Relaxed structures: AgCuInGaSe4

In AgCuInGaSe4, one Cu atom in 4 was replaced by Zn, Cd or Pb. All runs used one cell of 32 atoms, in which the atoms and the lattice relaxed.

AgCuInGaSe4 (I-4), relaxed in r2SCAN (our DFT code):
{"group": "I-4", "cell": {"a": 5.903, "c": 11.348}, "sites": [["Ag", "2a", 0, 0, 0], ["Cu", "2c", 0, 0.5, 0.25], ["Ga", "2b", 0, 0, 0.5], ["In", "2d", 0, 0.5, 0.75], ["Se", "8g", 0.22, 0.2487, 0.374]]}

AgCuInGaSe4 (I-4), relaxed in PBEsol (our DFT code):
{"group": "I-4", "cell": {"a": 5.842, "c": 11.341}, "sites": [["Ag", "2a", 0, 0, 0], ["Cu", "2c", 0, 0.5, 0.25], ["Ga", "2b", 0, 0, 0.5], ["In", "2d", 0, 0.5, 0.75], ["Se", "8g", 0.221, 0.2544, 0.3743]]}

AgCuInGaSe4 (I-4), relaxed in SG4 (VASP):
{"group": "I-4", "cell": {"a": 5.845, "c": 11.317}, "sites": [["Ag", "2a", 0, 0, 0], ["Cu", "2c", 0, 0.5, 0.25], ["Ga", "2b", 0, 0, 0.5], ["In", "2d", 0, 0.5, 0.75], ["Se", "8g", 0.221, 0.2539, 0.3744]]}

Zn substituting for Cu in AgCuInGaSe4 (I-4), 1 in 4, relaxed in r2SCAN (our DFT code):
{"group": "I-4", "cell": {"a": 8.392, "c": 22.857}, "sites": [["Ag", "8g", 0.2463, 0.7499, 0.1241], ["Cu", "2a", 0, 0, 0], ["Cu", "2b", 0, 0, 0.5], ["Cu", "2c", 0, 0.5, 0.25], ["Ga", "8g", 0.2468, 0.2485, 0.1233], ["In", "4e", 0, 0, 0.2466], ["In", "4f", 0, 0.5, 0.0008], ["Se", "8g", 0.0145, 0.7652, 0.9385], ["Se", "8g", 0.0152, 0.2611, 0.6866], ["Se", "8g", 0.0162, 0.7669, 0.4378], ["Se", "8g", 0.0168, 0.2682, 0.1874], ["Zn", "2d", 0, 0.5, 0.75]]}

Zn substituting for Cu in AgCuInGaSe4 (I-4), 1 in 4, relaxed in PBEsol (our DFT code):
{"group": "I-4", "cell": {"a": 8.301, "c": 22.843}, "sites": [["Ag", "8g", 0.247, 0.7505, 0.1243], ["Cu", "2a", 0, 0, 0], ["Cu", "2b", 0, 0, 0.5], ["Cu", "2c", 0, 0.5, 0.25], ["Ga", "8g", 0.2464, 0.249, 0.1232], ["In", "4e", 0, 0, 0.2462], ["In", "4f", 0, 0.5, 0.0008], ["Se", "8g", 0.0115, 0.7674, 0.9383], ["Se", "8g", 0.0124, 0.769, 0.4377], ["Se", "8g", 0.0124, 0.2612, 0.6863], ["Se", "8g", 0.0132, 0.2706, 0.1872], ["Zn", "2d", 0, 0.5, 0.75]]}

Zn substituting for Cu in AgCuInGaSe4 (I-4), 1 in 4, relaxed in SG4 (VASP):
{"group": "I-4", "cell": {"a": 8.304, "c": 22.79}, "sites": [["Ag", "8g", 0.2467, 0.7506, 0.1243], ["Cu", "2a", 0, 0, 0], ["Cu", "2b", 0, 0, 0.5], ["Cu", "2c", 0, 0.5, 0.25], ["Ga", "8g", 0.2466, 0.2489, 0.1232], ["In", "4e", 0, 0, 0.2461], ["In", "4f", 0, 0.5, 0.0009], ["Se", "8g", 0.0117, 0.767, 0.9383], ["Se", "8g", 0.0124, 0.2609, 0.6862], ["Se", "8g", 0.0126, 0.7689, 0.4376], ["Se", "8g", 0.0137, 0.2705, 0.1871], ["Zn", "2d", 0, 0.5, 0.75]]}

Zn substituting for Cu in AgCuInGaSe4 (I-4), 1 in 4, relaxed in HSE06 (our DFT code):
{"group": "I-4", "cell": {"a": 8.414, "c": 22.986}, "sites": [["Ag", "8g", 0.2466, 0.7497, 0.1245], ["Cu", "2a", 0, 0, 0], ["Cu", "2b", 0, 0, 0.5], ["Cu", "2c", 0, 0.5, 0.25], ["Ga", "8g", 0.2467, 0.2481, 0.1231], ["In", "4e", 0, 0, 0.247], ["In", "4f", 0, 0.5, 0.0008], ["Se", "8g", 0.0146, 0.762, 0.9384], ["Se", "8g", 0.0164, 0.2596, 0.6866], ["Se", "8g", 0.0167, 0.7635, 0.4377], ["Se", "8g", 0.0179, 0.2648, 0.1872], ["Zn", "2d", 0, 0.5, 0.75]]}

Cd substituting for Cu in AgCuInGaSe4 (I-4), 1 in 4, relaxed in r2SCAN (our DFT code):
{"group": "I-4", "cell": {"a": 8.435, "c": 22.959}, "sites": [["Ag", "8g", 0.2399, 0.7488, 0.1225], ["Cd", "2d", 0, 0.5, 0.75], ["Cu", "2a", 0, 0, 0], ["Cu", "2b", 0, 0, 0.5], ["Cu", "2c", 0, 0.5, 0.25], ["Ga", "8g", 0.2439, 0.254, 0.122], ["In", "4e", 0, 0, 0.2456], ["In", "4f", 0, 0.5, 0.5023], ["Se", "8g", 0.0143, 0.2463, 0.6818], ["Se", "8g", 0.0145, 0.7626, 0.4404], ["Se", "8g", 0.0166, 0.7668, 0.9378], ["Se", "8g", 0.0179, 0.2703, 0.1875]]}

Cd substituting for Cu in AgCuInGaSe4 (I-4), 1 in 4, relaxed in PBEsol (our DFT code):
{"group": "I-4", "cell": {"a": 8.339, "c": 22.941}, "sites": [["Ag", "8g", 0.2408, 0.7492, 0.1225], ["Cd", "2d", 0, 0.5, 0.75], ["Cu", "2a", 0, 0, 0], ["Cu", "2b", 0, 0, 0.5], ["Cu", "2c", 0, 0.5, 0.25], ["Ga", "8g", 0.2434, 0.254, 0.1221], ["In", "4e", 0, 0, 0.2456], ["In", "4f", 0, 0.5, 0.5023], ["Se", "8g", 0.0111, 0.7652, 0.44], ["Se", "8g", 0.0113, 0.2471, 0.6816], ["Se", "8g", 0.0135, 0.7695, 0.9377], ["Se", "8g", 0.0139, 0.2722, 0.1873]]}

Cd substituting for Cu in AgCuInGaSe4 (I-4), 1 in 4, relaxed in SG4 (VASP):
{"group": "I-4", "cell": {"a": 8.343, "c": 22.896}, "sites": [["Ag", "8g", 0.24, 0.7494, 0.1224], ["Cd", "2d", 0, 0.5, 0.75], ["Cu", "2a", 0, 0, 0], ["Cu", "2b", 0, 0, 0.5], ["Cu", "2c", 0, 0.5, 0.25], ["Ga", "8g", 0.2439, 0.2541, 0.122], ["In", "4e", 0, 0, 0.2452], ["In", "4f", 0, 0.5, 0.5022], ["Se", "8g", 0.011, 0.2463, 0.6814], ["Se", "8g", 0.0112, 0.7647, 0.44], ["Se", "8g", 0.0139, 0.769, 0.9377], ["Se", "8g", 0.0146, 0.2725, 0.1872]]}

Cd substituting for Cu in AgCuInGaSe4 (I-4), 1 in 4, relaxed in HSE06 (our DFT code):
{"group": "I-4", "cell": {"a": 8.459, "c": 23.072}, "sites": [["Ag", "8g", 0.2408, 0.7488, 0.123], ["Cd", "2d", 0, 0.5, 0.75], ["Cu", "2a", 0, 0, 0], ["Cu", "2b", 0, 0, 0.5], ["Cu", "2c", 0, 0.5, 0.25], ["Ga", "8g", 0.244, 0.2526, 0.122], ["In", "4e", 0, 0, 0.2468], ["In", "4f", 0, 0.5, 0.5017], ["Se", "8g", 0.0155, 0.7598, 0.4397], ["Se", "8g", 0.0155, 0.2467, 0.6822], ["Se", "8g", 0.0164, 0.7631, 0.9378], ["Se", "8g", 0.0187, 0.2653, 0.1874]]}

Pb substituting for Cu in AgCuInGaSe4 (I-4), 1 in 4, relaxed in r2SCAN (our DFT code):
{"group": "I-4", "cell": {"a": 8.498, "c": 23.054}, "sites": [["Ag", "8g", 0.2329, 0.7484, 0.1213], ["Cu", "2a", 0, 0, 0], ["Cu", "2b", 0, 0, 0.5], ["Cu", "2c", 0, 0.5, 0.25], ["Ga", "8g", 0.2381, 0.7391, 0.3802], ["In", "4e", 0, 0, 0.2457], ["In", "4f", 0, 0.5, 0.5066], ["Pb", "2d", 0, 0.5, 0.75], ["Se", "8g", 0.011, 0.7571, 0.4437], ["Se", "8g", 0.0149, 0.227, 0.6742], ["Se", "8g", 0.0193, 0.2727, 0.1877], ["Se", "8g", 0.0194, 0.7695, 0.9369]]}

Pb substituting for Cu in AgCuInGaSe4 (I-4), 1 in 4, relaxed in PBEsol (our DFT code):
{"group": "I-4", "cell": {"a": 8.391, "c": 23.085}, "sites": [["Ag", "8g", 0.2342, 0.7494, 0.1214], ["Cu", "2a", 0, 0, 0], ["Cu", "2b", 0, 0, 0.5], ["Cu", "2c", 0, 0.5, 0.25], ["Ga", "8g", 0.238, 0.7383, 0.3803], ["In", "4e", 0, 0, 0.2456], ["In", "4f", 0, 0.5, 0.5064], ["Pb", "2d", 0, 0.5, 0.75], ["Se", "8g", 0.0069, 0.7595, 0.4433], ["Se", "8g", 0.0122, 0.2273, 0.674], ["Se", "8g", 0.015, 0.2746, 0.1875], ["Se", "8g", 0.0162, 0.772, 0.9369]]}

Pb substituting for Cu in AgCuInGaSe4 (I-4), 1 in 4, relaxed in SG4 (VASP):
{"group": "I-4", "cell": {"a": 8.397, "c": 23.015}, "sites": [["Ag", "8g", 0.233, 0.7494, 0.1213], ["Cu", "2a", 0, 0, 0], ["Cu", "2b", 0, 0, 0.5], ["Cu", "2c", 0, 0.5, 0.25], ["Ga", "8g", 0.2376, 0.7387, 0.3803], ["In", "4e", 0, 0, 0.2455], ["In", "4f", 0, 0.5, 0.5066], ["Pb", "2d", 0, 0.5, 0.75], ["Se", "8g", 0.007, 0.7591, 0.4434], ["Se", "8g", 0.0118, 0.2269, 0.6738], ["Se", "8g", 0.0158, 0.2744, 0.1875], ["Se", "8g", 0.0168, 0.7718, 0.9367]]}
